Computed properties of BaLu2PdO5 (P4/mbm)

BaLu2PdO5 was built from BaLa2PdO5 (P4/mbm) by replacing La by Lu.

We optimised the atoms and lattice with plane-wave HSE06 in VASP, keeping the symmetry. For comparison we relaxed it with r2SCAN (VASP) and the machine-learned potential SevenNet-0.

Computing times, on virtual CPUs of a shared Intel Xeon server
Method | k-points | One run
HSE06 (VASP) | 2×2×2 | 13 min on 16 CPUs
r2SCAN (VASP) | 3×3×4 | 3.5 min on 4 CPUs
Hartree-Fock (VASP) | 2×2×2 | 12 min on 16 CPUs
SevenNet-0 | n/a | under 1 s on 1 CPU
One run is the wall time to compute the 18-atom cell from scratch, at fixed geometry with those k-points, plus any analysis of its bands, orbitals and charges, which differs between methods. Semilocal runs correct the energies, forces and stresses of HSE06 (VASP) for a coarse k-mesh, and a single run's time leaves them out.

Optical values are for the mean permittivity over polarisations, from direct transitions, broadened by 0.1 eV or more, and lack excitons, local fields and phonons. They have a k-mesh of their own (6×6×8), which can leave them a few per cent off. For HSE06 they come from its own bands, often on a coarser mesh. The onset of absorption is not the band gap. In tests on known crystals, it was typically 23% too low in PBEsol and 8% too low in r2SCAN, but 9% too high with the hybrid HSE06. In tests on transparent crystals, the index at 589 nm was typically 11% too high in PBEsol and 6% too high in r2SCAN, and 3 or 4% off with the hybrid HSE06. The HSE06 k-mesh is coarse, which can put its gap about 0.1 eV off.

{"space_group": "P4/mbm (No. 127)", "abc_angstrom": [6.438, 6.438, 5.828], "angles": [90, 90, 90], "sites": [["O", "2b", 0, 0, 0.5], ["O", "8k", 0.1406, 0.3594, 0.2605], ["Pd", "2d", 0, 0.5, 0], ["Ba", "2a", 0, 0, 0], ["Lu", "4h", 0.3264, 0.1736, 0.5]]}

Property | Method and value
Band gap (eV) | HSE06 gives 3.84, r2SCAN gives 2.29
Formation energy (eV/atom) | HSE06 gives −2.811, r2SCAN gives −2.961, SevenNet-0 gives −2.749
Volume per atom (Å³) | HSE06 gives 13.42, r2SCAN gives 13.40, SevenNet-0 gives 13.59
Onset of strong absorption (10 per μm), in eV | HSE06 gives 4.86, r2SCAN gives 3.44
Reflectance at 589 nm (%) | HSE06 gives 13.3, r2SCAN gives 17.7
Refractive index at 589 nm | HSE06 gives 2.15, r2SCAN gives 2.45

In HSE06 the gap is indirect; the valence edge is mainly O p and Pd d. Hartree-Fock typically makes a semiconductor's gap 5.9 eV too wide. Hartree-Fock in the program VASP disagrees on the band gap, giving 12.66 eV.

At 0 K, SevenNet-0 finds no imaginary vibration at the zone centre.